Relaxed structures: Sc2SbS

In Sc2SbS, a fraction x of the Sb atoms was replaced by Bi. Every composition used one cell of 16 atoms with 4 of these sites, and the atoms and the lattice relaxed.

Sc2SbS (Pmmn), relaxed in vdW-DF3-opt2 (Quantum ESPRESSO):
{"group": "Pmmn", "origin": 2, "cell": {"a": 3.863, "b": 6.505, "c": 6.813}, "sites": [["S", "2b", 0.25, 0.75, 0.0793], ["Sb", "2a", 0.25, 0.25, 0.4205], ["Sc", "4e", 0.25, 0.0048, 0.7774]]}

Sc8BiSb3S4 (Fmm2), relaxed in PBEsol (our DFT code):
{"group": "Fmm2", "cell": {"a": 7.654, "b": 12.959, "c": 13.67}, "sites": [["Bi", "4a", 0, 0, 0.713], ["S", "8c", 0, 0.2486, 0.5399], ["S", "8d", 0.2496, 0, 0.9602], ["Sb", "4a", 0, 0, 0.2116], ["Sb", "8b", 0.25, 0.25, 0.288], ["Sc", "8c", 0, 0.1225, 0.3898], ["Sc", "8c", 0, 0.1237, 0.8924], ["Sc", "16e", 0.2467, 0.1283, 0.1087]]}

Sc8BiSb3S4 (Fmm2), relaxed in vdW-DF3-opt2 (Quantum ESPRESSO):
{"group": "Fmm2", "cell": {"a": 7.739, "b": 13.026, "c": 13.697}, "sites": [["Bi", "4a", 0, 0, 0.7115], ["S", "8c", 0, 0.2486, 0.5396], ["S", "8d", 0.2496, 0, 0.9605], ["Sb", "4a", 0, 0, 0.2103], ["Sb", "8b", 0.25, 0.25, 0.2894], ["Sc", "8c", 0, 0.1225, 0.3886], ["Sc", "8c", 0, 0.1237, 0.8911], ["Sc", "16e", 0.2466, 0.1283, 0.1099]]}

Sc8BiSb3S4 (Fmm2), relaxed in HSE06 (our DFT code):
{"group": "Fmm2", "cell": {"a": 7.808, "b": 13.069, "c": 13.727}, "sites": [["Bi", "4a", 0, 0, 0.7101], ["S", "8c", 0, 0.2489, 0.5389], ["S", "8d", 0.2494, 0, 0.9612], ["Sb", "4a", 0, 0, 0.2092], ["Sb", "8b", 0.25, 0.25, 0.2907], ["Sc", "8c", 0, 0.1228, 0.3872], ["Sc", "8c", 0, 0.1239, 0.8894], ["Sc", "16e", 0.2467, 0.1279, 0.1115]]}

Sc4BiSbS2 (C2/c), relaxed in PBEsol (our DFT code):
{"group": "C2/c", "cell": {"a": 7.648, "b": 13.774, "c": 7.526, "beta": 120.53}, "sites": [["Bi", "4e", 0, 0.2861, 0.75], ["S", "8f", 0.2489, 0.4603, 0.2471], ["Sb", "4e", 0, 0.2123, 0.25], ["Sc", "8f", 0.1197, 0.106, 0.9958], ["Sc", "8f", 0.125, 0.3914, 0.4934]]}

Sc4BiSbS2 (C2/c), relaxed in vdW-DF3-opt2 (Quantum ESPRESSO):
{"group": "C2/c", "cell": {"a": 7.741, "b": 13.786, "c": 7.58, "beta": 120.7}, "sites": [["Bi", "4e", 0, 0.2878, 0.75], ["S", "8f", 0.249, 0.4605, 0.2472], ["Sb", "4e", 0, 0.2109, 0.25], ["Sc", "8f", 0.1195, 0.1074, 0.9957], ["Sc", "8f", 0.1251, 0.3901, 0.4935]]}

Sc4BiSbS2 (C2/c), relaxed in HSE06 (our DFT code):
{"group": "C2/c", "cell": {"a": 7.826, "b": 13.788, "c": 7.622, "beta": 120.88}, "sites": [["Bi", "4e", 0, 0.2898, 0.75], ["S", "8f", 0.2495, 0.4613, 0.2477], ["Sb", "4e", 0, 0.2093, 0.25], ["Sc", "8f", 0.1198, 0.1095, 0.9962], ["Sc", "8f", 0.1255, 0.3883, 0.4942]]}

Sc8Bi3SbS4 (Fmm2), relaxed in PBEsol (our DFT code):
{"group": "Fmm2", "cell": {"a": 7.613, "b": 12.978, "c": 13.913}, "sites": [["Bi", "4a", 0, 0, 0.7847], ["Bi", "8b", 0.25, 0.25, 0.2148], ["S", "8c", 0, 0.2485, 0.9606], ["S", "8d", 0.2498, 0, 0.5395], ["Sb", "4a", 0, 0, 0.2867], ["Sc", "8c", 0, 0.1209, 0.1066], ["Sc", "8c", 0, 0.1221, 0.6039], ["Sc", "16e", 0.2468, 0.127, 0.3944]]}

Sc8Bi3SbS4 (Fmm2), relaxed in vdW-DF3-opt2 (Quantum ESPRESSO):
{"group": "Fmm2", "cell": {"a": 7.74, "b": 13.05, "c": 13.876}, "sites": [["Bi", "4a", 0, 0, 0.7872], ["Bi", "8b", 0.25, 0.25, 0.2125], ["S", "8c", 0, 0.2486, 0.9607], ["S", "8d", 0.2497, 0, 0.5394], ["Sb", "4a", 0, 0, 0.2886], ["Sc", "8c", 0, 0.1209, 0.1084], ["Sc", "8c", 0, 0.122, 0.6058], ["Sc", "16e", 0.2466, 0.1271, 0.3926]]}

Sc8Bi3SbS4 (Fmm2), relaxed in HSE06 (our DFT code):
{"group": "Fmm2", "cell": {"a": 7.841, "b": 13.097, "c": 13.852}, "sites": [["Bi", "4a", 0, 0, 0.7896], ["Bi", "8b", 0.25, 0.25, 0.2103], ["S", "8c", 0, 0.2489, 0.9614], ["S", "8d", 0.2494, 0, 0.5387], ["Sb", "4a", 0, 0, 0.2906], ["Sc", "8c", 0, 0.1214, 0.1104], ["Sc", "8c", 0, 0.1223, 0.6083], ["Sc", "16e", 0.2466, 0.1269, 0.3904]]}

Sc2BiS (Pmmn), relaxed in r2SCAN (our DFT code):
{"group": "Pmmn", "origin": 2, "cell": {"a": 3.926, "b": 6.561, "c": 7.006}, "sites": [["Bi", "2a", 0.25, 0.25, 0.4228], ["S", "2b", 0.25, 0.75, 0.0772], ["Sc", "4e", 0.25, 0.0055, 0.7843]]}

Sc2BiS (Pmmn), relaxed in PBEsol (our DFT code):
{"group": "Pmmn", "origin": 2, "cell": {"a": 3.799, "b": 6.492, "c": 7.017}, "sites": [["Bi", "2a", 0.25, 0.25, 0.4314], ["S", "2b", 0.25, 0.75, 0.0786], ["Sc", "4e", 0.25, 0.0056, 0.7924]]}

Sc2BiS (Pmmn), relaxed in vdW-DF3-opt2 (Quantum ESPRESSO):
{"group": "Pmmn", "origin": 2, "cell": {"a": 3.861, "b": 6.531, "c": 6.998}, "sites": [["Bi", "2a", 0.25, 0.25, 0.427], ["S", "2b", 0.25, 0.75, 0.0783], ["Sc", "4e", 0.25, 0.0059, 0.7889]]}

Sc2BiS (Pmmn), relaxed in HSE06 (our DFT code):
{"group": "Pmmn", "origin": 2, "cell": {"a": 3.927, "b": 6.554, "c": 6.962}, "sites": [["Bi", "2a", 0.25, 0.25, 0.4212], ["S", "2b", 0.25, 0.75, 0.077], ["Sc", "4e", 0.25, 0.0053, 0.7834]]}
